Crystal record: Pd3Cu3Sn2 (Pmmm)

Pd3Cu3Sn2 was modelled from Ni3Cu3Sn2 (Pmmm; itself made from Ni3Sn by substitution) by replacing Ni by Pd.

We optimised the atoms and lattice with plane-wave PBEsol in our DFT code, keeping the symmetry. For comparison we relaxed it with the hybrid HSE06 (our DFT code) and the machine-learned potential PET-OMat-S.

Computing times, on virtual CPUs of a shared AMD EPYC server
Method | k-points | One run
PBEsol (our DFT code) | 10×10×5 | 57 s on 1 CPU
TM (VASP) | 10×10×5 | not given
r2SCAN (our DFT code) | 10×10×5 | 51 s on 1 CPU
HSE06 (our DFT code) | 8×8×4 | 61 s on 6 CPUs
PET-OMat-S | n/a | under 1 s on 1 CPU
One run is the wall time to compute the 8-atom cell from scratch, at fixed geometry with those k-points, plus any analysis of its bands, orbitals and charges, which differs between methods.

HSE06 tends to make a metal's bands too wide and its moments too large, so a GGA is often nearer to measurement. The density of states is a broadened average over interpolated bands, and can be 20% or more from the value at the Fermi level itself.

Formation energy (eV/atom): PBEsol gives −0.300, HSE06 gives −0.414, PET-OMat-S gives −0.287
Volume per atom (Å³): PBEsol gives 14.76, HSE06 gives 15.20, PET-OMat-S gives 15.47
Bulk modulus (GPa): PBEsol gives 158, PET-OMat-S gives 127
Density of states at E_F (states/eV per atom): PBEsol gives 0.42, HSE06 gives 0.34
Shear modulus (GPa): PBEsol gives 39, PET-OMat-S gives 33
Debye temperature from elasticity (K): PBEsol gives 263, PET-OMat-S gives 243
Highest phonon at Γ (cm⁻¹): PBEsol gives 206, PET-OMat-S gives 191

It has no band gap in PBEsol, and the states at the Fermi level are mainly Sn p and Pd d. It has none in HSE06 either.

At 0 K, PBEsol finds no imaginary vibration at the zone centre.

The crystal is orthorhombic (Pmmm). Its primitive cell in extended XYZ format, in Å:
8
Lattice="3.8364 0 0 0 3.9645 0 0 0 7.7617" pbc="T T T"
Pd 0 0 3.881
Pd 0 1.982 5.904
Pd 0 1.982 1.857
Cu 1.918 0 1.908
Cu 1.918 0 5.854
Cu 1.918 1.982 0
Sn 0 0 0
Sn 1.918 1.982 3.881